Crystal record: Fe4PtPd (F-43m)

The starting structure is a calculated one from the Alexandria database (agm001175039).

Method
The geometry is from PBEsol (VASP, 450 eV cutoff) under symmetry constraints. Values from the machine-learned potential MACE-MPA-0 and r2SCAN+rVV10 (VASP) follow a separate relaxation.

Computing times, on virtual CPUs of a shared Intel Xeon server
Method | k-points | One run
PBEsol (VASP) | 10×10×10 | not given
r2SCAN+rVV10 (VASP) | 10×10×10 | not given
MACE-MPA-0 | n/a | under 1 s on 1 CPU
PBEsol+DMFT (w2dynamics) | 12×12×12 | 9.2 min on 8 CPUs
One run is the wall time to compute the 6-atom cell from scratch, at fixed geometry with those k-points, plus any analysis of its bands, orbitals and charges, which differs between methods. DMFT's k-points and times are for primitive cells, which can have fewer atoms, and one run covers its bands and all the iterations of its loop.

The orbital moments come from the runs for the magnetic anisotropy, which add spin-orbit coupling to each method's collinear density on a finer k-mesh than the one listed (in the first method, 12×12×12), with the spins along a cube axis. The element is Fe. Such a moment is a mean over its atoms, is positive along an atom's spin, and counts only what lies near the atom, in a way that differs between programs. In tests, PBEsol's were about right for Ni, but 25 to 40% below the measured ones for Fe and Co. Bulk Fe4PtPd was computed with parallel spins. At its relaxed geometry under PBEsol, the lower of two antiparallel starts ends about 90 meV per magnetic atom higher, and no other order was tried.

Structure
The crystal is cubic, F-43m (No. 216), with a = 6.653 Å. Its sites are Fe 16e (0.125, 0.125, 0.625); Pd 4a (0, 0, 0); Pt 4c (1/4, 1/4, 1/4).

Stability
At 0 K, PBEsol finds no imaginary vibration at the zone centre.

Properties
Property | Method and value
Formation energy (eV/atom) | PBEsol gives −0.048, MACE-MPA-0 gives −0.041, r2SCAN+rVV10 gives −0.105
Spin moment per atom (μB) | PBEsol gives 1.65, r2SCAN+rVV10 gives 1.99
Volume per atom (Å³) | PBEsol gives 12.27, MACE-MPA-0 gives 13.11, r2SCAN+rVV10 gives 12.89
Orbital moment of the most magnetic element (μB) | PBEsol gives 0.035

It has no band gap in PBEsol, and the states at the Fermi level are mainly Fe d. LDA in the program GPAW has no result, as it didn't converge within the allowed steps. Dynamical mean-field theory (PBEsol+DMFT in w2dynamics; U = 6.6 eV and J = 0.82 eV on Fe d; U = 5.1 eV and J = 0.7 eV on Pd d) describes the paramagnet at 600 K. Such results depend on U and J. The paramagnet is a bad metal, in which d electrons of Fe scatter too strongly to form quasiparticles, so it has no mass enhancement. It has unscreened d moments of up to 2.0 μB.